Orthorhombic K2SI3Br3 from first principles

This crystal was derived from K2SCl6 (Fm-3m) by replacing 50% of the Cl by Br in an ordered pattern, then replacing Cl by I.

Method
The geometry is from r2SCAN (VASP, 520 eV cutoff) under symmetry constraints. Values from the hybrid HSE06 (VASP) follow a separate relaxation.

Computing times, on virtual CPUs of a shared Intel Xeon server
Method | k-points | One run
r2SCAN (VASP) | 4×4×4 | not given
mTASK (VASP) | 4×4×4 | not given
SCAN (GPAW) | 4×4×4 | 10 min on 8 CPUs
HSE06 (VASP) | 2×2×2 | not given
PBE0 (PySCF) | 2×2×2 | not given
One run is the wall time to compute the 9-atom cell from scratch, at fixed geometry with those k-points, plus any analysis of its bands, orbitals and charges, which differs between methods. Semilocal runs correct the energies, forces and stresses of HSE06 (VASP) for a coarse k-mesh, and a single run's time leaves them out.

A machine-learned potential finds that this structure, once disturbed, distorts and gains at least 11 meV per atom. Spin-orbit coupling is left out of the properties listed below, though the crystal holds I. The formation energy's elemental references include the Br2 molecule, the I2 molecule and the S8 molecule. Optical values are for the mean permittivity over polarisations, from direct transitions, broadened by 0.1 eV or more, and lack excitons, local fields and phonons. They have a k-mesh of their own (6×6×6), which can leave them a few per cent off. The onset of absorption is not the band gap. In tests on known crystals, it was typically 23% too low in PBEsol and 8% too low in r2SCAN. The HSE06 k-mesh is coarse, which can put its gap about 0.1 eV off.

Structure
The crystal is orthorhombic (Fmm2). Its primitive cell in JSON:
{"lattice_angstrom": [[0.0, 5.4604, 5.4934], [5.2862, 0.0, 5.4934], [5.2862, 5.4604, 0.0]], "species": ["S", "Br", "Br", "Br", "I", "I", "I", "K", "K"], "fractional": [[0.0013, 0.9987, 0.0013], [0.7656, 0.2344, 0.2395], [0.2395, 0.7605, 0.7656], [0.237, 0.763, 0.237], [0.7565, 0.2435, 0.7565], [0.2494, 0.2477, 0.7523], [0.7523, 0.7506, 0.2494], [0.2492, 0.2508, 0.2492], [0.7492, 0.7508, 0.7492]]}

Properties
Method | Band gap (eV) | Formation energy (eV/atom) | Volume per atom (Å³) | Onset of strong absorption (10 per μm), in eV
r2SCAN | 0.78 | −0.895 | 35.24 | 1.59
HSE06 | 1.52 | −0.728 | 35.91 | n/a

In r2SCAN the gap is indirect; the valence edge is mainly I p; the conduction edge is mainly S p and I p. The hybrid PBE0 in the program PySCF disagrees on the onset of strong absorption (10 per μm), giving 2.51 eV. Local-orbital LDA in the program SIESTA disagrees on the band gap, giving 0.11 eV. The machine-learned potential SevenNet-0 has no result, as it relaxes the crystal to another structure.

Stability
At 0 K, PBEsol in the program VASP finds it unstable, with imaginary vibration at the zone centre (down to 31i cm⁻¹).